Relaxed structures: RbBiTe2

One point defect at a time was put into RbBiTe2: Bi vacancy; Rb interstitial. The perfect cell has 32 atoms. Its lattice was held, and the atoms relaxed.

A neutral Bi vacancy in RbBiTe2 (P63/mmc), 32-atom cell, relaxed in PBEsol:
{"group": "P-3m1", "cell": {"a": 9.062, "c": 16.976}, "sites": [["Bi", "1b", 0, 0, 0.5], ["Bi", "3e", 0, 0.5, 0], ["Bi", "3f", 0, 0.5, 0.5], ["Rb", "2d", "1/3", "2/3", 0.751], ["Rb", "6i", 0.1657, 0.3314, 0.2491], ["Te", "2d", "1/3", "2/3", 0.1027], ["Te", "2d", "1/3", "2/3", 0.3974], ["Te", "6i", 0.1649, 0.3299, 0.9006], ["Te", "6i", 0.1666, 0.3332, 0.6023]]}

A neutral Rb interstitial in RbBiTe2 (P63/mmc), 32-atom cell, relaxed in PBEsol:
{"group": "P-6", "cell": {"a": 9.062, "c": 16.976}, "sites": [["Bi", "2i", "2/3", "1/3", 0.2501], ["Bi", "6l", 0.1579, 0.3298, 0.2475], ["Rb", "1b", 0, 0, 0.5], ["Rb", "1c", "1/3", "2/3", 0], ["Rb", "1f", "2/3", "1/3", 0.5], ["Rb", "3j", 0.3361, 0.1624, 0], ["Rb", "3k", 0.0725, 0.4533, 0.5], ["Te", "2g", 0, 0, 0.1451], ["Te", "2h", "1/3", "2/3", 0.343], ["Te", "6l", 0.3339, 0.1803, 0.3543], ["Te", "6l", 0.4941, 0.4935, 0.1485]]}
